Relaxed structures: Ba3Ti2SnO9

Biaxial strain was applied to Ba3Ti2SnO9 in the (100) plane. Positive strain is tensile. The atoms and the rest of the lattice relaxed, so that the only stress is the imposed one.

Ba3Ti2SnO9 (P4/mmm), +0.8% biaxial strain in the (100) plane, relaxed in PBE (VASP):
{"group": "Pmmm", "cell": {"a": 4.059, "b": 4.113, "c": 12.293}, "sites": [["Ba", "1f", 0.5, 0.5, 0], ["Ba", "2t", 0.5, 0.5, 0.3256], ["O", "1a", 0, 0, 0], ["O", "1d", 0.5, 0, 0.5], ["O", "1g", 0, 0.5, 0.5], ["O", "2q", 0, 0, 0.3247], ["O", "2r", 0, 0.5, 0.1631], ["O", "2s", 0.5, 0, 0.163], ["Sn", "1c", 0, 0, 0.5], ["Ti", "2q", 0, 0, 0.1633]]}

Ba3Ti2SnO9 (P4/mmm), +1.6% biaxial strain in the (100) plane, relaxed in PBE (VASP):
{"group": "Pmmm", "cell": {"a": 4.038, "b": 4.146, "c": 12.39}, "sites": [["Ba", "1f", 0.5, 0.5, 0], ["Ba", "2t", 0.5, 0.5, 0.3254], ["O", "1a", 0, 0, 0], ["O", "1d", 0.5, 0, 0.5], ["O", "1g", 0, 0.5, 0.5], ["O", "2q", 0, 0, 0.3244], ["O", "2r", 0, 0.5, 0.1631], ["O", "2s", 0.5, 0, 0.1629], ["Sn", "1c", 0, 0, 0.5], ["Ti", "2q", 0, 0, 0.1632]]}

Ba3Ti2SnO9 (P4/mmm), +2.4% biaxial strain in the (100) plane, relaxed in PBE (VASP):
{"group": "Pmmm", "cell": {"a": 4.018, "b": 4.179, "c": 12.488}, "sites": [["Ba", "1f", 0.5, 0.5, 0], ["Ba", "2t", 0.5, 0.5, 0.3251], ["O", "1a", 0, 0, 0], ["O", "1d", 0.5, 0, 0.5], ["O", "1g", 0, 0.5, 0.5], ["O", "2q", 0, 0, 0.3241], ["O", "2r", 0, 0.5, 0.1631], ["O", "2s", 0.5, 0, 0.1628], ["Sn", "1c", 0, 0, 0.5], ["Ti", "2q", 0, 0, 0.1631]]}

Ba3Ti2SnO9 (P4/mmm), +2.4% biaxial strain in the (100) plane, other dimensions held, relaxed in PBE (VASP):
{"group": "Pmmm", "cell": {"a": 4.081, "b": 4.179, "c": 12.488}, "sites": [["Ba", "1f", 0.5, 0.5, 0], ["Ba", "2t", 0.5, 0.5, 0.3249], ["O", "1a", 0, 0, 0], ["O", "1d", 0.5, 0, 0.5], ["O", "1g", 0, 0.5, 0.5], ["O", "2q", 0, 0, 0.3239], ["O", "2r", 0, 0.5, 0.1629], ["O", "2s", 0.5, 0, 0.1627], ["Sn", "1c", 0, 0, 0.5], ["Ti", "2q", 0, 0, 0.163]]}
